Relaxed structures: Mn2B

Biaxial strain was applied to Mn2B in the (100) plane. Positive strain is tensile. The atoms and the rest of the lattice relaxed, so that the only stress is the imposed one.

Mn2B (I4/mcm), relaxed in AM05 (VASP):
{"group": "I4/mcm", "cell": {"a": 5.006, "c": 4.05}, "sites": [["B", "4a", 0, 0, 0.25], ["Mn", "8h", 0.1577, 0.3423, 0]]}

Mn2B (I4/mcm), relaxed in MS0 (VASP):
{"group": "I4/mcm", "cell": {"a": 4.99, "c": 4.06}, "sites": [["B", "4a", 0, 0, 0.25], ["Mn", "8h", 0.16, 0.34, 0]]}

Mn2B (I4/mcm), relaxed in HSEsol (our DFT code):
{"group": "I4/mcm", "cell": {"a": 4.963, "c": 3.991}, "sites": [["B", "4a", 0, 0, 0.25], ["Mn", "8h", 0.1558, 0.3442, 0]]}

Mn2B (I4/mcm), -1% biaxial strain in the (100) plane, relaxed in r2SCAN (our DFT code):
{"group": "Ibam", "cell": {"a": 4.971, "b": 5.063, "c": 4.03}, "sites": [["B", "4a", 0, 0, 0.25], ["Mn", "8j", 0.1573, 0.3415, 0]]}

Mn2B (I4/mcm), -1% biaxial strain in the (100) plane, relaxed in PBEsol (our DFT code):
{"group": "Ibam", "cell": {"a": 4.96, "b": 5.054, "c": 4.021}, "sites": [["B", "4a", 0, 0, 0.25], ["Mn", "8j", 0.1573, 0.3414, 0]]}

Mn2B (I4/mcm), -1% biaxial strain in the (100) plane, relaxed in HSE06 (our DFT code):
{"group": "Ibam", "cell": {"a": 4.942, "b": 5.036, "c": 3.979}, "sites": [["B", "4a", 0, 0, 0.25], ["Mn", "8j", 0.1553, 0.3439, 0]]}

Mn2B (I4/mcm), +1% biaxial strain in the (100) plane, relaxed in r2SCAN (our DFT code):
{"group": "Ibam", "cell": {"a": 4.982, "b": 5.072, "c": 4.111}, "sites": [["B", "4a", 0, 0, 0.25], ["Mn", "8j", 0.1583, 0.3406, 0.5]]}

Mn2B (I4/mcm), +1% biaxial strain in the (100) plane, relaxed in PBEsol (our DFT code):
{"group": "Ibam", "cell": {"a": 4.97, "b": 5.061, "c": 4.103}, "sites": [["B", "4a", 0, 0, 0.25], ["Mn", "8j", 0.1584, 0.3404, 0.5]]}

Mn2B (I4/mcm), +1% biaxial strain in the (100) plane, relaxed in HSE06 (our DFT code):
{"group": "Ibam", "cell": {"a": 4.952, "b": 5.042, "c": 4.059}, "sites": [["B", "4a", 0, 0, 0.25], ["Mn", "8j", 0.1561, 0.3431, 0.5]]}

Mn2B (I4/mcm), +2% biaxial strain in the (100) plane, relaxed in r2SCAN (our DFT code):
{"group": "Ibam", "cell": {"a": 4.946, "b": 5.122, "c": 4.152}, "sites": [["B", "4a", 0, 0, 0.25], ["Mn", "8j", 0.1582, 0.3396, 0.5]]}

Mn2B (I4/mcm), +2% biaxial strain in the (100) plane, relaxed in PBEsol (our DFT code):
{"group": "Ibam", "cell": {"a": 4.932, "b": 5.111, "c": 4.143}, "sites": [["B", "4a", 0, 0, 0.25], ["Mn", "8j", 0.1583, 0.3393, 0.5]]}

Mn2B (I4/mcm), +2% biaxial strain in the (100) plane, relaxed in AM05 (VASP):
{"group": "Ibam", "cell": {"a": 4.927, "b": 5.107, "c": 4.13}, "sites": [["B", "4a", 0, 0, 0.25], ["Mn", "8j", 0.1573, 0.3402, 0.5]]}

Mn2B (I4/mcm), +2% biaxial strain in the (100) plane, relaxed in MS0 (VASP):
{"group": "Ibam", "cell": {"a": 4.919, "b": 5.09, "c": 4.142}, "sites": [["B", "4a", 0, 0, 0.25], ["Mn", "8j", 0.1603, 0.3393, 0.5]]}

Mn2B (I4/mcm), +2% biaxial strain in the (100) plane, relaxed in HSE06 (our DFT code):
{"group": "Ibam", "cell": {"a": 4.915, "b": 5.092, "c": 4.099}, "sites": [["B", "4a", 0, 0, 0.25], ["Mn", "8j", 0.156, 0.3424, 0.5]]}

Mn2B (I4/mcm), +2% biaxial strain in the (100) plane, relaxed in HSEsol (our DFT code):
{"group": "Ibam", "cell": {"a": 4.884, "b": 5.062, "c": 4.072}, "sites": [["B", "4a", 0, 0, 0.25], ["Mn", "8j", 0.1556, 0.3426, 0.5]]}

Mn2B (I4/mcm), +2% biaxial strain in the (100) plane, relaxed in LDA (CP2K):
{"group": "Ibam", "cell": {"a": 4.882, "b": 5.061, "c": 4.112}, "sites": [["B", "4a", 0, 0, 0.25], ["Mn", "8j", 0.1583, 0.3392, 0.5]]}

Mn2B (I4/mcm), +2% biaxial strain in the (100) plane, other dimensions held, relaxed in r2SCAN (our DFT code):
{"group": "Ibam", "cell": {"a": 5.021, "b": 5.122, "c": 4.152}, "sites": [["B", "4a", 0, 0, 0.25], ["Mn", "8j", 0.1584, 0.3404, 0.5]]}

Mn2B (I4/mcm), +2% biaxial strain in the (100) plane, other dimensions held, relaxed in PBEsol (our DFT code):
{"group": "Ibam", "cell": {"a": 5.011, "b": 5.111, "c": 4.143}, "sites": [["B", "4a", 0, 0, 0.25], ["Mn", "8j", 0.1585, 0.3402, 0.5]]}

Mn2B (I4/mcm), +2% biaxial strain in the (100) plane, other dimensions held, relaxed in HSE06 (our DFT code):
{"group": "Ibam", "cell": {"a": 4.992, "b": 5.092, "c": 4.099}, "sites": [["B", "4a", 0, 0, 0.25], ["Mn", "8j", 0.156, 0.3431, 0.5]]}
